Relaxed structures: CsHSe

In CsHSe, every Se atom was replaced by S or Te. Each began in the structure of CsHSe, and the atoms and the lattice relaxed within its symmetry.

CsHSe (P21/m), relaxed in HSE06 (our DFT code):
{"group": "P2_1/m", "cell": {"a": 5.009, "b": 5.672, "c": 7.57, "beta": 101.06}, "sites": [["Cs", "2e", 0.2388, 0.25, 0.2558], ["H", "2e", 0.4868, 0.75, 0.1147], ["Se", "2e", 0.2559, 0.25, 0.7541]]}

CsHSe (P21/m), relaxed in PBEsol (VASP):
{"group": "P2_1/m", "cell": {"a": 4.882, "b": 5.542, "c": 7.388, "beta": 102.89}, "sites": [["Cs", "2e", 0.2375, 0.25, 0.2566], ["H", "2e", 0.4708, 0.75, 0.0986], ["Se", "2e", 0.2617, 0.25, 0.7582]]}

CsHSe (P21/m), relaxed in r2SCAN (our DFT code):
{"group": "P2_1/m", "cell": {"a": 4.94, "b": 5.673, "c": 7.522, "beta": 102.49}, "sites": [["Cs", "2e", 0.2384, 0.25, 0.2553], ["H", "2e", 0.4772, 0.75, 0.1089], ["Se", "2e", 0.2593, 0.25, 0.7558]]}

CsHSe (P21/m), relaxed in PBEsol+D4 (our DFT code):
{"group": "P2_1/m", "cell": {"a": 4.695, "b": 5.602, "c": 7.313, "beta": 103.55}, "sites": [["Cs", "2e", 0.2437, 0.25, 0.2569], ["H", "2e", 0.4563, 0.75, 0.1061], ["Se", "2e", 0.2548, 0.25, 0.7576]]}

CsHSe (P21/m), relaxed in vdW-DF2 (VASP):
{"group": "P2_1/m", "cell": {"a": 4.975, "b": 5.805, "c": 7.638, "beta": 103.02}, "sites": [["Cs", "2e", 0.2408, 0.25, 0.2526], ["H", "2e", 0.4782, 0.75, 0.1166], ["Se", "2e", 0.2512, 0.25, 0.7494]]}

CsHS (P21/m), relaxed in HSE06 (our DFT code):
{"group": "P2_1/m", "cell": {"a": 4.925, "b": 5.405, "c": 7.325, "beta": 100.97}, "sites": [["Cs", "2e", 0.225, 0.25, 0.2618], ["H", "2e", 0.4995, 0.75, 0.1081], ["S", "2e", 0.2697, 0.25, 0.7601]]}

CsHS (P21/m), relaxed in PBEsol (VASP):
{"group": "P2_1/m", "cell": {"a": 4.845, "b": 5.244, "c": 7.133, "beta": 102.39}, "sites": [["Cs", "2e", 0.2202, 0.25, 0.2626], ["H", "2e", 0.4856, 0.75, 0.0892], ["S", "2e", 0.2817, 0.25, 0.7661]]}

CsHS (P21/m), relaxed in PBEsol+D4 (our DFT code):
{"group": "P2_1/m", "cell": {"a": 4.803, "b": 5.187, "c": 7.059, "beta": 103.47}, "sites": [["Cs", "2e", 0.2185, 0.25, 0.2632], ["H", "2e", 0.4803, 0.75, 0.082], ["S", "2e", 0.2849, 0.25, 0.7673]]}

CsHS (P21/m), relaxed in vdW-DF2 (VASP):
{"group": "P2_1/m", "cell": {"a": 4.9, "b": 5.505, "c": 7.362, "beta": 102.12}, "sites": [["Cs", "2e", 0.2234, 0.25, 0.26], ["H", "2e", 0.4921, 0.75, 0.1095], ["S", "2e", 0.2705, 0.25, 0.7586]]}

CsHTe (P21/m), relaxed in HSE06 (our DFT code):
{"group": "P2_1/m", "cell": {"a": 5.245, "b": 6.038, "c": 7.993, "beta": 101.85}, "sites": [["Cs", "2e", 0.255, 0.25, 0.2478], ["H", "2e", 0.4756, 0.75, 0.117], ["Te", "2e", 0.2403, 0.25, 0.7443]]}

CsHTe (P21/m), relaxed in PBEsol (VASP):
{"group": "P2_1/m", "cell": {"a": 5.062, "b": 5.927, "c": 7.793, "beta": 105.42}, "sites": [["Cs", "2e", 0.2608, 0.25, 0.2467], ["H", "2e", 0.4615, 0.75, 0.1024], ["Te", "2e", 0.235, 0.25, 0.742]]}

CsHTe (P21/m), relaxed in PBEsol+D4 (our DFT code):
{"group": "P2_1/m", "cell": {"a": 4.888, "b": 5.947, "c": 7.696, "beta": 108.09}, "sites": [["Cs", "2e", 0.2626, 0.25, 0.2453], ["H", "2e", 0.4438, 0.75, 0.1001], ["Te", "2e", 0.2318, 0.25, 0.7392]]}

CsHTe (P21/m), relaxed in vdW-DF2 (VASP):
{"group": "P2_1/m", "cell": {"a": 5.254, "b": 6.115, "c": 8.065, "beta": 105.3}, "sites": [["Cs", "2e", 0.2552, 0.25, 0.242], ["H", "2e", 0.4713, 0.75, 0.1104], ["Te", "2e", 0.2361, 0.25, 0.7364]]}

CsHS (P21/m), held on the lattice of CsHSe, relaxed in HSE06 (our DFT code):
{"group": "P2_1/m", "cell": {"a": 5.016, "b": 5.667, "c": 7.572, "beta": 101.21}, "sites": [["Cs", "2e", 0.2279, 0.25, 0.2605], ["H", "2e", 0.4899, 0.25, 0.8767], ["S", "2e", 0.2561, 0.25, 0.7549]]}

CsHS (P21/m), held on the lattice of CsHSe, relaxed in PBEsol (VASP):
{"group": "P2_1/m", "cell": {"a": 4.882, "b": 5.542, "c": 7.388, "beta": 102.89}, "sites": [["Cs", "2e", 0.2299, 0.25, 0.2595], ["H", "2e", 0.4946, 0.75, 0.109], ["S", "2e", 0.2628, 0.25, 0.7591]]}

CsHS (P21/m), held on the lattice of CsHSe, relaxed in PBEsol+D4 (our DFT code):
{"group": "P2_1/m", "cell": {"a": 4.737, "b": 5.565, "c": 7.314, "beta": 103.88}, "sites": [["Cs", "2e", 0.2331, 0.25, 0.2597], ["H", "2e", 0.4819, 0.75, 0.1095], ["S", "2e", 0.2604, 0.25, 0.7598]]}

CsHS (P21/m), held on the lattice of CsHSe, relaxed in vdW-DF2 (VASP):
{"group": "P2_1/m", "cell": {"a": 4.989, "b": 5.79, "c": 7.639, "beta": 103.19}, "sites": [["Cs", "2e", 0.2306, 0.25, 0.2584], ["H", "2e", 0.4982, 0.25, 0.8774], ["S", "2e", 0.2568, 0.25, 0.7535]]}
